Relaxed structures: HfTiNb2N4

Biaxial strain was applied to HfTiNb2N4 in the (001) plane. Positive strain is tensile. Indices refer to the conventional cell of the ordered crystal (P2/m). On the hexagonal axes of the simpler crystal in which Ti and Hf aren't told apart, (001) is of the type {0001}. The atoms and the rest of the lattice relaxed, so that the only stress is the imposed one.

HfTiNb2N4 (P2/m), unstable to distortion according to a learned potential, relaxed in PBE (VASP):
{"group": "P2/m", "cell": {"a": 5.376, "b": 3.116, "c": 5.435, "beta": 109.33}, "sites": [["Hf", "1b", 0, 0.5, 0], ["N", "2m", 0.2532, 0, 0.242], ["N", "2n", 0.2596, 0.5, 0.761], ["Nb", "1c", 0, 0, 0.5], ["Nb", "1h", 0.5, 0.5, 0.5], ["Ti", "1d", 0.5, 0, 0]]}

HfTiNb2N4 (P2/m), -1.5% biaxial strain in the (001) plane, relaxed in r2SCAN (VASP):
{"group": "P2/m", "cell": {"a": 5.273, "b": 3.058, "c": 5.494, "beta": 108.73}, "sites": [["Hf", "1b", 0, 0.5, 0], ["N", "2m", 0.2523, 0, 0.2383], ["N", "2n", 0.261, 0.5, 0.7648], ["Nb", "1c", 0, 0, 0.5], ["Nb", "1h", 0.5, 0.5, 0.5], ["Ti", "1d", 0.5, 0, 0]]}

HfTiNb2N4 (P2/m), -1.5% biaxial strain in the (001) plane, relaxed in PBE (VASP):
{"group": "P2/m", "cell": {"a": 5.296, "b": 3.069, "c": 5.495, "beta": 108.79}, "sites": [["Hf", "1b", 0, 0.5, 0], ["N", "2m", 0.2534, 0, 0.2413], ["N", "2n", 0.2601, 0.5, 0.7619], ["Nb", "1c", 0, 0, 0.5], ["Nb", "1h", 0.5, 0.5, 0.5], ["Ti", "1d", 0.5, 0, 0]]}

HfTiNb2N4 (P2/m), -0.75% biaxial strain in the (001) plane, relaxed in r2SCAN (VASP):
{"group": "P2/m", "cell": {"a": 5.313, "b": 3.081, "c": 5.463, "beta": 109.0}, "sites": [["Hf", "1b", 0, 0.5, 0], ["N", "2m", 0.2522, 0, 0.2387], ["N", "2n", 0.2607, 0.5, 0.7642], ["Nb", "1c", 0, 0, 0.5], ["Nb", "1h", 0.5, 0.5, 0.5], ["Ti", "1d", 0.5, 0, 0]]}

HfTiNb2N4 (P2/m), -0.75% biaxial strain in the (001) plane, relaxed in PBE (VASP):
{"group": "P2/m", "cell": {"a": 5.336, "b": 3.092, "c": 5.465, "beta": 109.05}, "sites": [["Hf", "1b", 0, 0.5, 0], ["N", "2m", 0.2533, 0, 0.2416], ["N", "2n", 0.2598, 0.5, 0.7615], ["Nb", "1c", 0, 0, 0.5], ["Nb", "1h", 0.5, 0.5, 0.5], ["Ti", "1d", 0.5, 0, 0]]}

HfTiNb2N4 (P2/m), +0.75% biaxial strain in the (001) plane, relaxed in r2SCAN (VASP):
{"group": "P2/m", "cell": {"a": 5.394, "b": 3.128, "c": 5.402, "beta": 109.55}, "sites": [["Hf", "1b", 0, 0.5, 0], ["N", "2m", 0.2522, 0, 0.2397], ["N", "2n", 0.26, 0.5, 0.7629], ["Nb", "1c", 0, 0, 0.5], ["Nb", "1h", 0.5, 0.5, 0.5], ["Ti", "1d", 0.5, 0, 0]]}

HfTiNb2N4 (P2/m), +0.75% biaxial strain in the (001) plane, relaxed in PBE (VASP):
{"group": "P2/m", "cell": {"a": 5.406, "b": 3.139, "c": 5.417, "beta": 109.6}, "sites": [["Hf", "1b", 0, 0.5, 0], ["N", "2m", 0.2423, 0, 0.2532], ["N", "2n", 0.2395, 0.5, 0.7407], ["Nb", "1d", 0.5, 0, 0], ["Nb", "1h", 0.5, 0.5, 0.5], ["Ti", "1c", 0, 0, 0.5]]}

HfTiNb2N4 (P2/m), +1.5% biaxial strain in the (001) plane, relaxed in r2SCAN (VASP):
{"group": "P2/m", "cell": {"a": 5.372, "b": 3.151, "c": 5.434, "beta": 109.81}, "sites": [["Hf", "1b", 0, 0.5, 0], ["N", "2m", 0.2402, 0, 0.2523], ["N", "2n", 0.2378, 0.5, 0.7405], ["Nb", "1d", 0.5, 0, 0], ["Nb", "1h", 0.5, 0.5, 0.5], ["Ti", "1c", 0, 0, 0.5]]}

HfTiNb2N4 (P2/m), +1.5% biaxial strain in the (001) plane, relaxed in PBE (VASP):
{"group": "P2/m", "cell": {"a": 5.378, "b": 3.162, "c": 5.457, "beta": 109.87}, "sites": [["Hf", "1b", 0, 0.5, 0], ["N", "2m", 0.2427, 0, 0.2532], ["N", "2n", 0.24, 0.5, 0.7411], ["Nb", "1d", 0.5, 0, 0], ["Nb", "1h", 0.5, 0.5, 0.5], ["Ti", "1c", 0, 0, 0.5]]}

HfTiNb2N4 (P2/m), +1.5% biaxial strain in the (001) plane, other dimensions held, relaxed in r2SCAN (VASP):
{"group": "P2/m", "cell": {"a": 5.434, "b": 3.151, "c": 5.441, "beta": 109.55}, "sites": [["Hf", "1b", 0, 0.5, 0], ["N", "2m", 0.2516, 0, 0.2394], ["N", "2n", 0.2594, 0.5, 0.7627], ["Nb", "1c", 0, 0, 0.5], ["Nb", "1h", 0.5, 0.5, 0.5], ["Ti", "1d", 0.5, 0, 0]]}

HfTiNb2N4 (P2/m), +1.5% biaxial strain in the (001) plane, other dimensions held, relaxed in PBE (VASP):
{"group": "P2/m", "cell": {"a": 5.444, "b": 3.162, "c": 5.457, "beta": 109.59}, "sites": [["Hf", "1b", 0, 0.5, 0], ["N", "2m", 0.2421, 0, 0.2526], ["N", "2n", 0.2397, 0.5, 0.7413], ["Nb", "1d", 0.5, 0, 0], ["Nb", "1h", 0.5, 0.5, 0.5], ["Ti", "1c", 0, 0, 0.5]]}
